Relaxed structures: PtGe2

The amount of Ga in strained PtGe2 was varied, by putting it in place of one Ge atom in cells of 24, 12 and 6 atoms. In each cell the atoms and the lattice normal to the strained plane relaxed.

PtGe2 (Pnnm), under +1% of biaxial strain in the (100) plane, relaxed in PBE (GPAW):
{"group": "Pnnm", "cell": {"a": 5.768, "b": 6.344, "c": 3.009}, "sites": [["Ge", "4g", 0.1678, 0.6301, 0], ["Pt", "2a", 0, 0, 0]]}

Ga substituting for Ge in PtGe2 (Pnnm), under +1% of biaxial strain in the (100) plane, 6.25% Ga, relaxed in PBE (GPAW):
24
Lattice="-0.0082 6.0189 -5.7904 0.0082 6.0189 5.7904 6.336 0 -5.7814" pbc="T T T"
Ga 4.011 6.019 -6.782
Pt 6.324 3.012 -5.777
Pt 0.001 6.019 -5.795
Pt 6.324 9.026 -5.777
Ge 2.329 3.023 -4.821
Ge 2.358 6.019 -4.791
Ge 2.329 9.015 -4.821
Ge 5.511 1.5 -3.863
Ge 5.514 4.516 -3.857
Ge 5.514 7.522 -3.857
Ge 5.511 10.537 -3.863
Pt 3.156 1.521 -2.918
Pt 3.162 4.508 -2.878
Pt 3.162 7.53 -2.878
Pt 3.156 10.516 -2.918
Ge 0.822 1.51 -1.917
Ge 0.807 4.524 -1.91
Ge 0.807 7.514 -1.91
Ge 0.822 10.528 -1.917
Ge 3.988 2.979 -0.975
Ge 4.005 6.019 -0.979
Ge 3.988 9.059 -0.975
Pt 0.031 6.019 0.032
Ge 2.392 6.019 0.979

Ga substituting for Ge in PtGe2 (Pnnm), under +1% of biaxial strain in the (100) plane, 12.5% Ga, relaxed in PBE (GPAW):
12
Lattice="0 6.0189 0 6.3442 0 0.0205 -0.0187 3.0095 -5.7953" pbc="T T T"
Pt 0.005 6.019 -5.73
Ge 2.322 3.009 -4.826
Ge 2.364 6.019 -4.791
Ge 5.503 4.489 -3.849
Ge 5.503 7.549 -3.849
Pt 3.145 4.512 -2.901
Pt 3.145 7.526 -2.901
Ge 0.806 1.53 -1.91
Ge 0.806 4.489 -1.91
Ga 4.04 3.009 -0.979
Ge 3.98 6.019 -0.996
Pt 6.334 6.019 -0.007

Ga substituting for Ge in PtGe2 (Pnnm), under +1% of biaxial strain in the (100) plane, 25% Ga, relaxed in PBE (GPAW):
6
Lattice="0 -3.0095 0 0.0401 0 5.8216 -6.344 0 -0.044" pbc="T T T"
Pt -6.33 0 -0.006
Ge -3.968 0 0.963
Ge -0.82 -1.505 1.937
Pt -3.188 -1.505 2.859
Ge -5.519 -1.505 3.874
Ga -2.279 0 4.773
